Cubic Sr2WMoO6 from first principles

Sr2WMoO6 was built from Sr2CrReO6 (Fm-3m) by replacing Re by Mo, then replacing Cr by W.

Our DFT code relaxed the cell in r2SCAN, with our DFT code's soft PAW datasets, plane waves to 500 eV, Gaussian smearing of 0.1 eV. A copy was also relaxed with PBEsol (our DFT code) and the machine-learned potential PET-OMat-S.

Computing times, on virtual CPUs of a shared Intel Xeon (Granite Rapids) server
Method | k-points | One run
r2SCAN (our DFT code) | 8×8×8 | 2.5 min on 1 CPU
r2SCAN (VASP) | 8×8×8 | not given
PBEsol (our DFT code) | 8×8×8 | 32 s on 1 CPU
LAK (VASP) | 8×8×8 | not given
HSE06 (our DFT code) | 4×4×4 | 3.3 min on 2 CPUs
PET-OMat-S | n/a | under 1 s on 1 CPU
One run is the wall time to compute the 10-atom cell from scratch, at fixed geometry with those k-points, plus any analysis of its bands, orbitals and charges, which differs between methods.

A machine-learned potential finds that this structure, once disturbed, distorts and gains at least 40 meV per atom. r2SCAN tends to overstate a metal's moments. The density of states is a broadened average over interpolated bands, and can be 20% or more from the value at the Fermi level itself. Bulk Sr2WMoO6 was computed with parallel spins. At its relaxed geometry under PBEsol, the lower of two antiparallel starts ends within 15 meV per magnetic atom, so the true order is left open. That test may not hold for r2SCAN, which finds much larger moments.

{"space_group": "Fm-3m (No. 225)", "abc_angstrom": [8.006, 8.006, 8.006], "angles": [90, 90, 90], "sites": [["O", "24e", 0, 0, 0.2569], ["W", "4b", 0, 0, 0.5], ["Sr", "8c", 0.25, 0.25, 0.25], ["Mo", "4a", 0, 0, 0]]}

Formation energy (eV/atom): r2SCAN gives −2.643
Spin moment per atom (μB): r2SCAN gives 0.20, PBEsol gives 0.05
Volume per atom (Å³): r2SCAN gives 12.83, PET-OMat-S gives 13.82
Bulk modulus (GPa): PET-OMat-S gives 147
Density of states at E_F (states/eV per atom): r2SCAN gives 0.18, PBEsol gives 0.33

It has no band gap in r2SCAN, and the states at the Fermi level are mainly W d, Mo d and O p.

At 0 K, PET-OMat-S finds it unstable, with imaginary vibration at the zone centre (down to 163i cm⁻¹).